Relaxed structures: Cd2Sn4S3Se3

In Cd2Sn4S3Se3, a fraction x of the Cd atoms was replaced by Ge. Every composition used one cell of 12 atoms with 2 of these sites, and the atoms and the lattice relaxed.

Cd2Sn4S3Se3 (P2/m), unstable to distortion according to a learned potential, relaxed in PBEsol (GPAW):
{"group": "P2/m", "cell": {"a": 7.066, "b": 4.082, "c": 9.853, "beta": 90.04}, "sites": [["Cd", "1a", 0, 0, 0], ["Cd", "1e", 0.5, 0.5, 0], ["S", "1h", 0.5, 0.5, 0.5], ["S", "2n", 0.1625, 0.5, 0.1594], ["Se", "1c", 0, 0, 0.5], ["Se", "2m", 0.3292, 0, 0.8546], ["Sn", "2m", 0.3342, 0, 0.3276], ["Sn", "2n", 0.166, 0.5, 0.6735]]}

Cd2Sn4S3Se3 (P2/m), unstable to distortion according to a learned potential, relaxed in PBE (SIESTA):
{"group": "P2/m", "cell": {"a": 7.243, "b": 4.184, "c": 10.14, "beta": 90.01}, "sites": [["Cd", "1a", 0, 0, 0], ["Cd", "1e", 0.5, 0.5, 0], ["S", "1h", 0.5, 0.5, 0.5], ["S", "2n", 0.1631, 0.5, 0.1585], ["Se", "1c", 0, 0, 0.5], ["Se", "2m", 0.3297, 0, 0.8543], ["Sn", "2m", 0.3344, 0, 0.3273], ["Sn", "2n", 0.1656, 0.5, 0.6741]]}

CdGeSn4S3Se3 (P2/m), unstable to distortion according to a learned potential, relaxed in PBE (SIESTA):
{"group": "P2/m", "cell": {"a": 7.246, "b": 4.163, "c": 10.166, "beta": 90.52}, "sites": [["Cd", "1e", 0.5, 0.5, 0], ["Ge", "1a", 0, 0, 0], ["S", "1h", 0.5, 0.5, 0.5], ["S", "2n", 0.159, 0.5, 0.1566], ["Se", "1c", 0, 0, 0.5], ["Se", "2m", 0.3352, 0, 0.8515], ["Sn", "2m", 0.3338, 0, 0.3257], ["Sn", "2n", 0.1663, 0.5, 0.6732]]}

Ge2Sn4S3Se3 (P2/m), unstable to distortion according to a learned potential, relaxed in PBE (SIESTA):
{"group": "P2/m", "cell": {"a": 7.202, "b": 4.157, "c": 10.196, "beta": 90.04}, "sites": [["Ge", "1a", 0, 0, 0], ["Ge", "1e", 0.5, 0.5, 0], ["S", "1h", 0.5, 0.5, 0.5], ["S", "2n", 0.1663, 0.5, 0.847], ["Se", "1c", 0, 0, 0.5], ["Se", "2m", 0.3329, 0, 0.1514], ["Sn", "2m", 0.3337, 0, 0.6742], ["Sn", "2n", 0.1667, 0.5, 0.3254]]}
